CoRuPt2Ni6Al6 (Imm2)

This crystal was derived from CoPtNi3Al3 (Amm2; itself made from NiAl by substitution) by replacing 50% of the Co by Ru in an ordered pattern.

Structure relaxed by r2SCAN in our DFT code. Relaxed separately: the hybrid HSE06 (our DFT code) and PBEsol (our DFT code).

Computing times, on virtual CPUs of a shared AMD EPYC server
Method | k-points | One run
r2SCAN (our DFT code) | 7×7×7 | 4.7 min on 1 CPU
r2SCAN (GPAW) | 7×7×7 | not given
PBEsol (our DFT code) | 7×7×7 | 3.3 min on 1 CPU
rSCAN (VASP) | 7×7×7 | not given
HSE06 (our DFT code) | 7×7×7 | 2.4 min on 16 CPUs
One run is the wall time to compute the 16-atom cell from scratch, at fixed geometry with those k-points, plus any analysis of its bands, orbitals and charges, which differs between methods.

The properties listed below are for a state with no moment on Co or Ni. HSE06 tends to make a metal's bands too wide and its moments too large, so a GGA is often nearer to measurement. The density of states is a broadened average over interpolated bands, and can be 20% or more from the value at the Fermi level itself.

The crystal is orthorhombic (Imm2). Its primitive cell in fractional coordinates:
a, b, c = 5.694, 6.517, 6.517 Å; α, β, γ = 99.86°, 64.1°, 115.9°
Al 0.5098 0.2721 0.7588
Al 0.0034 0.2721 0.7588
Al 0.9966 0.7588 0.2721
Al 0.4902 0.7588 0.2721
Al 0.7453 0.2389 0.2389
Al 0.2547 0.2389 0.2389
Ru 0 0.9965 0.9965
Co 0.5 0.9954 0.9954
Ni 0.2381 0.5061 0.0299
Ni 0.7413 0.5111 0.0285
Ni 0.7619 0.0299 0.5061
Ni 0.2587 0.0285 0.5111
Ni 0 0.4691 0.4691
Ni 0.5 0.4692 0.4692
Pt 0.7469 0.7273 0.7273
Pt 0.2531 0.7273 0.7273

Property | Method and value
Formation energy (eV/atom) | r2SCAN gives −0.519, HSE06 gives −0.550, PBEsol gives −0.531
Volume per atom (Å³) | r2SCAN gives 12.22, HSE06 gives 12.18, PBEsol gives 12.17
Density of states within 0.4 eV of E_F (states/eV per atom) | r2SCAN gives 0.60, HSE06 gives 0.30, PBEsol gives 0.66

It has no band gap in r2SCAN. It has none in HSE06 either.

At 0 K, PBEsol finds no imaginary vibration at the zone centre.